Relaxed structures: Hf4C3N

One point defect at a time was put into Hf4C3N: C vacancy (site 1 of 2); N-on-C antisite (site 1 of 2). The perfect cell has 32 atoms. Its lattice was held, and the atoms relaxed.

A neutral C vacancy (site 1 of 2) in Hf4C3N (R-3m), 32-atom cell, relaxed in PBEsol (VASP):
{"group": "R3m", "cell": {"a": 6.485, "c": 31.683}, "sites": [["C", "3a", 0, 0, 0.5007], ["C", "3a", 0, 0, 0.7488], ["C", "9b", 0.0006, 0.5003, 0.2515], ["C", "9b", 0.1671, 0.3342, 0.0818], ["C", "9b", 0.1675, 0.3351, 0.8337], ["Hf", "3a", 0, 0, 0.1256], ["Hf", "3a", 0, 0, 0.3756], ["Hf", "3a", 0, 0, 0.6236], ["Hf", "3a", 0, 0, 0.8751], ["Hf", "9b", 0.001, 0.5005, 0.3757], ["Hf", "9b", 0.0093, 0.5046, 0.6257], ["Hf", "9b", 0.1674, 0.3348, 0.458], ["Hf", "9b", 0.1707, 0.3414, 0.2071], ["N", "3a", 0, 0, 0.9987], ["N", "9b", 0.0018, 0.5009, 0.9999]]}

A neutral N-on-C antisite (site 1 of 2) in Hf4C3N (R-3m), 32-atom cell, relaxed in PBEsol (VASP):
{"group": "R3m", "cell": {"a": 6.485, "c": 31.683}, "sites": [["C", "3a", 0, 0, 0.5005], ["C", "3a", 0, 0, 0.7485], ["C", "9b", 0.1667, 0.3334, 0.0818], ["C", "9b", 0.1667, 0.3334, 0.5849], ["C", "9b", 0.1672, 0.3343, 0.8336], ["Hf", "3a", 0, 0, 0.1253], ["Hf", "3a", 0, 0, 0.3758], ["Hf", "3a", 0, 0, 0.6243], ["Hf", "3a", 0, 0, 0.8747], ["Hf", "9b", 0.0001, 0.5001, 0.1253], ["Hf", "9b", 0.0018, 0.5009, 0.6243], ["Hf", "9b", 0.1667, 0.3334, 0.7092], ["Hf", "9b", 0.1671, 0.3341, 0.2078], ["N", "3a", 0, 0, 0.2521], ["N", "3a", 0, 0, 0.9992], ["N", "9b", 0.0017, 0.5009, 0.9996]]}
